Relaxed structures: Ag

Films of Ag with (11-20) faces were cut to different thicknesses. Each has the bulk's composition, and bare surfaces. The in-plane lattice was held at the bulk's, and all atoms relaxed.

The (11-20) surface of Ag (R-3m), 4.3 Å film, relaxed in r2SCAN (VASP):
9
Lattice="7.296 -0.0016 0 -1.1592 4.9042 0 0 0 15.87" pbc="T T F"
Ag 2.095 1.404 6.545
Ag -0.58 2.452 6.54
Ag 4.042 3.499 6.545
Ag 0 0 7.935
Ag 4.608 1.061 7.935
Ag 1.529 3.841 7.935
Ag 2.095 1.404 9.325
Ag -0.58 2.452 9.33
Ag 4.042 3.499 9.325

The (11-20) surface of Ag (R-3m), 5.7 Å film, relaxed in r2SCAN (VASP):
12
Lattice="7.296 -0.0016 0 -1.1592 4.9042 0 0 0 17.3051" pbc="T T F"
Ag 2.092 1.397 6.598
Ag -0.58 2.452 6.579
Ag 4.045 3.506 6.598
Ag 0 0 7.862
Ag 4.609 1.067 7.86
Ag 1.528 3.836 7.86
Ag 2.107 1.384 9.445
Ag -0.58 2.452 9.443
Ag 4.03 3.519 9.445
Ag 0 0 10.726
Ag 4.625 1.054 10.707
Ag 1.512 3.849 10.707

The (11-20) surface of Ag (R-3m), 7.2 Å film, relaxed in r2SCAN (VASP):
15
Lattice="7.296 -0.0016 0 -1.1592 4.9042 0 0 0 18.7401" pbc="T T F"
Ag 2.098 1.402 6.571
Ag -0.58 2.452 6.558
Ag 4.039 3.501 6.571
Ag 0 0 7.875
Ag 4.612 1.07 7.88
Ag 1.525 3.833 7.88
Ag 2.118 1.344 9.37
Ag -0.58 2.452 9.37
Ag 4.019 3.559 9.37
Ag 0 0 10.865
Ag 4.612 1.07 10.86
Ag 1.525 3.833 10.86
Ag 2.098 1.402 12.169
Ag -0.58 2.452 12.182
Ag 4.039 3.501 12.169

The (11-20) surface of Ag (R-3m), 7.2 Å film, relaxed in PBEsol (VASP):
15
Lattice="7.2037 0 0 -1.1434 4.8378 0 0 0 18.7401" pbc="T T F"
Ag 2.072 1.378 6.601
Ag -0.572 2.419 6.587
Ag 3.988 3.459 6.601
Ag 0 0 7.896
Ag 4.554 1.061 7.901
Ag 1.507 3.777 7.901
Ag 2.09 1.326 9.37
Ag -0.572 2.419 9.37
Ag 3.97 3.512 9.37
Ag 0 0 10.845
Ag 4.554 1.061 10.839
Ag 1.507 3.777 10.839
Ag 2.072 1.378 12.14
Ag 3.988 3.459 12.14
Ag -0.572 2.419 12.153
